Relaxed structures: Ag2HgSiSe2Te2

The Se and Te atoms of Ag2HgSiSe2Te2 were arranged in different patterns on the sites that they share. All patterns used one cell of 16 atoms with 8 of these sites, and the atoms and the lattice relaxed.

Ag2HgSiSe2Te2 (Fmm2), relaxed in PBEsol (VASP):
{"group": "Fmm2", "cell": {"a": 8.548, "b": 8.715, "c": 11.981}, "sites": [["Ag", "8b", 0.25, 0.25, 0.0002], ["Hg", "4a", 0, 0, 0.7566], ["Se", "8d", 0.223, 0, 0.3843], ["Si", "4a", 0, 0, 0.2757], ["Te", "8c", 0, 0.2233, 0.1402]]}

Ag2HgSiSe2Te2 (Cm), Cm order with 58% unlike pairs, relaxed in PBEsol (VASP):
{"group": "Cm", "cell": {"a": 12.033, "b": 8.583, "c": 8.59, "beta": 90.9}, "sites": [["Ag", "4b", 0.4896, 0.2313, 0.75], ["Ag", "4b", 0.4908, 0.2659, 0.2778], ["Hg", "2a", 0.2355, 0, 0.9887], ["Hg", "2a", 0.2445, 0.5, 0.4879], ["Se", "2a", 0.1266, 0, 0.2737], ["Se", "2a", 0.1274, 0.5, 0.7612], ["Se", "4b", 0.3567, 0.219, 0.5062], ["Si", "2a", 0.2358, 0.5, 0.9842], ["Si", "2a", 0.2435, 0, 0.4884], ["Te", "2a", 0.1073, 0, 0.7126], ["Te", "2a", 0.109, 0.5, 0.2197], ["Te", "4b", 0.3665, 0.2707, 0.0079]]}

Ag2HgSiSe2Te2 (Pm), relaxed in PBEsol (VASP):
{"group": "Pm", "cell": {"a": 7.33, "b": 8.588, "c": 7.446, "beta": 109.01}, "sites": [["Ag", "2c", 0.2078, 0.2383, 0.2246], ["Ag", "2c", 0.7418, 0.2731, 0.7676], ["Hg", "1a", 0.2581, 0, 0.76], ["Hg", "1b", 0.7479, 0.5, 0.2849], ["Se", "1a", 0.0884, 0, 0.3716], ["Se", "1b", 0.5821, 0.5, 0.8888], ["Se", "2c", 0.1186, 0.2782, 0.8629], ["Si", "1a", 0.7571, 0, 0.2757], ["Si", "1b", 0.25, 0.5, 0.7735], ["Te", "1a", 0.6615, 0, 0.9156], ["Te", "1b", 0.1522, 0.5, 0.4106], ["Te", "2c", 0.6015, 0.2259, 0.3863]]}

Ag2HgSiSe2Te2 (Cm), Cm order with 50% unlike pairs, relaxed in r2SCAN (VASP):
{"group": "Cm", "cell": {"a": 12.261, "b": 8.659, "c": 8.633, "beta": 90.01}, "sites": [["Ag", "4b", 0.0049, 0.2501, 0.7362], ["Ag", "4b", 0.4743, 0.2487, 0.2661], ["Hg", "2a", 0.236, 0, 0.0046], ["Hg", "2a", 0.2418, 0.5, 0.4938], ["Se", "2a", 0.1261, 0, 0.7195], ["Se", "2a", 0.1268, 0.5, 0.7698], ["Se", "4b", 0.3537, 0.2164, 0.5136], ["Si", "2a", 0.2376, 0.5, 0.9841], ["Si", "2a", 0.2437, 0, 0.5126], ["Te", "2a", 0.1133, 0, 0.2835], ["Te", "2a", 0.1149, 0.5, 0.222], ["Te", "4b", 0.3653, 0.2718, 0.9892]]}

Ag2HgSiSe2Te2 (Cm), Cm order with 50% unlike pairs, relaxed in PBEsol (VASP):
{"group": "Cm", "cell": {"a": 12.048, "b": 8.602, "c": 8.578, "beta": 90.06}, "sites": [["Ag", "4b", 0.0049, 0.2508, 0.7385], ["Ag", "4b", 0.4744, 0.2484, 0.2661], ["Hg", "2a", 0.2348, 0, 0], ["Hg", "2a", 0.244, 0.5, 0.4952], ["Se", "2a", 0.1229, 0, 0.7196], ["Se", "2a", 0.1243, 0.5, 0.7666], ["Se", "4b", 0.3567, 0.2192, 0.5143], ["Si", "2a", 0.2365, 0.5, 0.9848], ["Si", "2a", 0.2441, 0, 0.511], ["Te", "2a", 0.1117, 0, 0.2799], ["Te", "2a", 0.1128, 0.5, 0.2252], ["Te", "4b", 0.3668, 0.2702, 0.99]]}
